Computed properties of NiAl5 (Amm2)

NiAl5 was modelled from CuAl5 (Amm2; itself made from Al by substitution) by replacing Cu by Ni.

Method
Structure relaxed by PBEsol in the program GPAW. Relaxed separately: the machine-learned potential MACE-MPA-0.

Computing times, on virtual CPUs of a shared server
Method | k-points | One run
PBEsol (GPAW) | 13×8×13 | 2 min on 8 CPUs
MACE-MPA-0 | n/a | 1.2 s on 1 CPU
One run is the wall time to compute the 6-atom cell from scratch, at fixed geometry with those k-points, plus any analysis of its bands, orbitals and charges, which differs between methods.

A machine-learned potential finds that this structure, once disturbed, distorts and gains at least 57 meV per atom. The density of states is a broadened average over interpolated bands, and can be 20% or more from the value at the Fermi level itself. The properties listed below are for a state with no moment on Ni.

Structure
data_NiAl5
_symmetry_space_group_name_H-M 'Amm2'
_symmetry_Int_Tables_number 38
_cell_length_a 4.412
_cell_length_b 2.829
_cell_length_c 14.177
_cell_angle_alpha 90
_cell_angle_beta 90
_cell_angle_gamma 90
loop_
_atom_site_label
_atom_site_fract_x
_atom_site_fract_y
_atom_site_fract_z
Al1 0 0 0.5534
Al2 0.5 0 0.1211
Al3 0 0 0.2297
Al4 0 0 0.8874
Al5 0.5 0 0.4309
Ni1 0.5 0 0.7774

Properties
Property | PBEsol | MACE-MPA-0
Formation energy (eV/atom) | −0.097 | −0.109
Volume per atom (Å³) | 14.74 | 14.92
Density of states at E_F (states/eV per atom) | 0.44 | n/a

It has no band gap in PBEsol, and the states at the Fermi level are mainly Ni d and Al p. The force field EAM disagrees on the volume per atom, giving 16.06 Å³.

Stability
At 0 K, MACE-MPA-0 finds it unstable against strain.